LiMn3Pt4Sn4 (P-43m)

LiMn3Pt4Sn4 was derived from MgPtSn (F-43m) by replacing Mg by Li, then replacing 75% of the Li by Mn in an ordered pattern.

Method
Structure relaxed by r2SCAN in our DFT code. Relaxed separately: the hybrid HSE12s (our DFT code) and PBEsol (our DFT code).

Computing times, on virtual CPUs of a shared AMD EPYC server
Method | k-points | One run
r2SCAN (our DFT code) | 6×6×6 | 2.4 min on 1 CPU
r2SCAN (VASP) | 6×6×6 | not given
PBEsol (our DFT code) | 6×6×6 | 72 s on 1 CPU
r2SCAN+rVV10 (our DFT code) | 6×6×6 | 86 s on 1 CPU
HSE12s (our DFT code) | 6×6×6 | 82 s on 16 CPUs
PBEsol+DMFT (w2dynamics) | 6×6×6 | not given
One run is the wall time to compute the 12-atom cell from scratch, at fixed geometry with those k-points, plus any analysis of its bands, orbitals and charges, which differs between methods. DMFT's k-points and times are for primitive cells, which can have fewer atoms, and one run covers its bands and all the iterations of its loop.

r2SCAN: This metal's shear constants change too much with the k-mesh or smearing to give. r2SCAN tends to overstate a metal's moments. The formation energy's elemental references include antiferromagnetic fcc Mn. HSE12s tends to make a metal's bands too wide and its moments too large, so a GGA is often nearer to measurement. HSE12s is a refit of the screened hybrid HSE06, with more exact exchange of half the range. Bulk LiMn3Pt4Sn4 was computed with parallel spins. At its relaxed geometry under PBEsol, the lower of two antiparallel starts ends within 15 meV per magnetic atom, so the true order is left open.

Structure
data_LiMn3Pt4Sn4
_symmetry_space_group_name_H-M 'P-43m'
_symmetry_Int_Tables_number 215
_cell_length_a 6.204
_cell_length_b 6.204
_cell_length_c 6.204
_cell_angle_alpha 90
_cell_angle_beta 90
_cell_angle_gamma 90
loop_
_atom_site_label
_atom_site_fract_x
_atom_site_fract_y
_atom_site_fract_z
Mn1 0 0 0.5
Li1 0.5 0.5 0.5
Sn1 0 0.5 0.5
Sn2 0 0 0
Pt1 0.2466 0.2466 0.7534

Properties
Formation energy (eV/atom): r2SCAN gives −0.567, PBEsol gives −0.326
Spin moment per atom (μB): r2SCAN gives 1.00, HSE12s gives 1.14, PBEsol gives 0.92
Volume per atom (Å³): r2SCAN gives 19.90, HSE12s gives 20.35, PBEsol gives 19.25
Bulk modulus (GPa): r2SCAN gives 106, PBEsol gives 112

It has no band gap in r2SCAN. It has none in HSE12s either. Dynamical mean-field theory (PBEsol+DMFT in w2dynamics; U = 6 eV and J = 0.76 eV on Mn d) describes the paramagnet at 600 K. Such results depend on U and J. The paramagnet is a bad metal, in which d electrons of Mn scatter too strongly to form quasiparticles, so it has no mass enhancement. It has unscreened d moments of up to 3.9 μB.

Stability
At 0 K, PBEsol finds no imaginary vibration at the zone centre.